Relaxed structures: TiGeO4

In TiGeO4, one O atom in 16 (next to 2 Ge and 1 Ti) was replaced by N, Cl or Se. All runs used one cell of 24 atoms, in which the atoms and the lattice relaxed.

TiGeO4 (Pmc21), relaxed in PBEsol:
{"group": "Pmc2_1", "cell": {"a": 3.666, "b": 8.571, "c": 5.124}, "sites": [["Ge", "2b", 0.5, 0.3944, 0.9256], ["O", "2a", 0, 0.0667, 0.4137], ["O", "2a", 0, 0.348, 0.9912], ["O", "2b", 0.5, 0.1784, 0.006], ["O", "2b", 0.5, 0.4215, 0.585], ["Ti", "2a", 0, 0.1222, 0.0784]]}

N substituting for O (next to 2 Ge and 1 Ti) in TiGeO4 (Pmc21), 1 in 16, spin-polarized, relaxed in PBEsol:
24
Lattice="3.6538 0.0007 5.1297 -3.6538 0.0007 5.1297 0 -8.6575 -0.0012" pbc="T T T"
Ti 0 -7.591 0.407
O 0 -8.056 2.124
O 0 -2.992 2.538
O -1.828 -1.517 2.57
O 1.828 -1.517 2.57
O -1.775 -5.02 3.009
O 1.775 -5.02 3.009
Ti 0 -1.033 2.951
O 0 -0.56 4.67
Ge -1.819 -5.257 4.752
Ge 1.819 -5.257 4.752
O -1.824 -7.114 5.147
O 1.824 -7.114 5.147
O 0 -5.642 5.145
Ti 0 -7.603 5.534
O -1.88 -3.669 5.555
O 1.88 -3.669 5.555
O 0 -8.078 7.244
Ge -1.85 -3.43 7.309
Ge 1.85 -3.43 7.309
N 0 -3.046 7.634
Ti 0 -1.029 8.127
O 0 -0.566 9.846
O 0 -5.661 10.195

N substituting for O (next to 2 Ge and 1 Ti) in TiGeO4 (Pmc21), 1 in 16, spin-polarized, relaxed in r2SCAN:
24
Lattice="3.6444 -0.0002 4.8667 -3.6444 -0.0002 4.8667 0 -8.618 0.0004" pbc="T T T"
Ti 0 -7.535 0.462
O 0 -7.923 2.201
O 0 -2.982 2.387
O -1.753 -5.036 2.701
O 1.753 -5.036 2.701
Ti 0 -1.034 2.863
Ge -1.81 -5.265 4.435
Ge 1.81 -5.265 4.435
O 0 -0.647 4.605
O -1.819 -7.102 4.875
O 1.819 -7.102 4.875
O 0 -5.611 4.866
O -1.871 -3.622 5.12
O 1.871 -3.622 5.12
Ti 0 -7.559 5.325
Ge -1.855 -3.39 6.864
Ge 1.855 -3.39 6.864
O 0 -7.956 7.058
N 0 -3.047 7.234
O -1.82 -1.491 7.291
O 1.82 -1.491 7.291
Ti 0 -1.038 7.794
O 0 -0.645 9.531
O 0 -5.63 9.64

Cl substituting for O (next to 2 Ge and 1 Ti) in TiGeO4 (Pmc21), 1 in 16, spin-polarized, relaxed in PBEsol:
24
Lattice="3.7216 -0.1096 5.4796 -3.7216 -0.1096 5.4796 0 -8.998 0.1828" pbc="T T T"
Ti 0 -7.842 0.169
O 0 -5.823 0.308
O 0 -0.277 1.089
Ti 0 -1.175 2.629
Ge -1.72 -3.676 2.904
Ge 1.72 -3.676 2.904
O 0 -3.151 3.172
O -1.832 -5.161 3.84
O 1.832 -5.161 3.84
O 0 -8.875 4.029
Ti 0 -7.995 5.602
Ge -1.843 -5.571 5.586
Ge 1.843 -5.571 5.586
O 0 -6.006 5.68
O -1.867 -7.42 5.788
O 1.867 -7.42 5.788
O 0 -0.332 6.622
O -1.715 -4.188 6.702
O 1.715 -4.188 6.702
O -1.804 -1.929 8.13
O 1.804 -1.929 8.13
Ti 0 -1.167 8.199
O 0 -8.784 9.481
Cl 0 -3.069 9.864

Se substituting for O (next to 2 Ge and 1 Ti) in TiGeO4 (Pmc21), 1 in 16, relaxed in PBEsol:
24
Lattice="3.3344 -0.3017 5.0652 -3.3344 -0.3017 5.0652 0 -10.6388 0.5062" pbc="T T T"
O 0 -7.199 0.854
O 0 -9.93 2.041
Ti 0 -0.968 2.256
Ge -1.56 -4.84 3.001
Ge 1.56 -4.84 3.001
O 0 -4.029 3.345
O -1.597 -6.451 3.739
O 1.597 -6.451 3.739
O 0 -0.523 3.992
O -1.66 -8.903 4.952
O 1.66 -8.903 4.952
Ge -1.648 -6.936 5.436
Ge 1.648 -6.936 5.436
Ti 0 -9.62 5.47
O 0 -7.539 5.989
O -1.642 -5.381 6.332
O 1.642 -5.381 6.332
O -1.689 -1.962 6.907
O 1.689 -1.962 6.907
O 0 -10.318 7.092
Ti 0 -1.359 7.353
Se 0 -3.821 8.937
O 0 -0.777 9.053
Ti 0 -9.877 10.524

Se substituting for O (next to 2 Ge and 1 Ti) in TiGeO4 (Pmc21), 1 in 16, relaxed in r2SCAN:
24
Lattice="3.3264 -0.3194 5.0299 -3.3264 -0.3194 5.0299 0 -10.7027 0.536" pbc="T T T"
O 0 -7.239 0.877
O 0 -9.965 2.059
Ti 0 -0.96 2.206
Ge -1.558 -4.891 3.026
Ge 1.558 -4.891 3.026
O 0 -4.102 3.364
O -1.596 -6.494 3.756
O 1.596 -6.494 3.756
O 0 -0.545 3.954
O -1.654 -8.965 4.921
O 1.654 -8.965 4.921
Ti 0 -9.69 5.442
Ge -1.644 -7.004 5.436
Ge 1.644 -7.004 5.436
O 0 -7.599 5.976
O -1.637 -5.464 6.335
O 1.637 -5.464 6.335
O -1.685 -1.977 6.814
O 1.685 -1.977 6.814
O 0 -10.377 7.074
Ti 0 -1.371 7.273
Se 0 -3.885 8.904
O 0 -0.812 8.985
Ti 0 -9.96 10.461
